Relaxed structures: Ni11Ge2Te4

Hydrostatic pressure was applied to Ni11Ge2Te4. The atoms and the lattice relaxed at each pressure.

Ni11Ge2Te4 (P4mm), at 2 GPa, relaxed in rVV10:
{"group": "P4mm", "cell": {"a": 3.731, "c": 18.997}, "sites": [["Ge", "1a", 0, 0, 0.999], ["Ge", "1b", 0.5, 0.5, 0.5011], ["Ni", "1a", 0, 0, 0.5019], ["Ni", "1b", 0.5, 0.5, 0.3109], ["Ni", "1b", 0.5, 0.5, 0.9992], ["Ni", "2c", 0, 0.5, 0.0878], ["Ni", "2c", 0, 0.5, 0.4128], ["Ni", "2c", 0, 0.5, 0.5905], ["Ni", "2c", 0, 0.5, 0.9107], ["Te", "1a", 0, 0, 0.3161], ["Te", "1a", 0, 0, 0.6804], ["Te", "1b", 0.5, 0.5, 0.1766], ["Te", "1b", 0.5, 0.5, 0.8207]]}

Ni11Ge2Te4 (P4mm), at 4 GPa, relaxed in rVV10:
{"group": "P4mm", "cell": {"a": 3.706, "c": 18.845}, "sites": [["Ge", "1a", 0, 0, 0.9977], ["Ge", "1b", 0.5, 0.5, 0.5024], ["Ni", "1a", 0, 0, 0.5032], ["Ni", "1b", 0.5, 0.5, 0.3111], ["Ni", "1b", 0.5, 0.5, 0.998], ["Ni", "2c", 0, 0.5, 0.0875], ["Ni", "2c", 0, 0.5, 0.4132], ["Ni", "2c", 0, 0.5, 0.5926], ["Ni", "2c", 0, 0.5, 0.9085], ["Te", "1a", 0, 0, 0.3156], ["Te", "1a", 0, 0, 0.6833], ["Te", "1b", 0.5, 0.5, 0.1769], ["Te", "1b", 0.5, 0.5, 0.8177]]}

Ni11Ge2Te4 (P4mm), at 8 GPa, relaxed in rVV10:
{"group": "P4mm", "cell": {"a": 3.665, "c": 18.615}, "sites": [["Ge", "1a", 0, 0, 0.9961], ["Ge", "1b", 0.5, 0.5, 0.504], ["Ni", "1a", 0, 0, 0.5046], ["Ni", "1b", 0.5, 0.5, 0.3115], ["Ni", "1b", 0.5, 0.5, 0.9966], ["Ni", "2c", 0, 0.5, 0.0874], ["Ni", "2c", 0, 0.5, 0.4135], ["Ni", "2c", 0, 0.5, 0.5954], ["Ni", "2c", 0, 0.5, 0.9057], ["Te", "1a", 0, 0, 0.3144], ["Te", "1a", 0, 0, 0.6871], ["Te", "1b", 0.5, 0.5, 0.1777], ["Te", "1b", 0.5, 0.5, 0.8137]]}
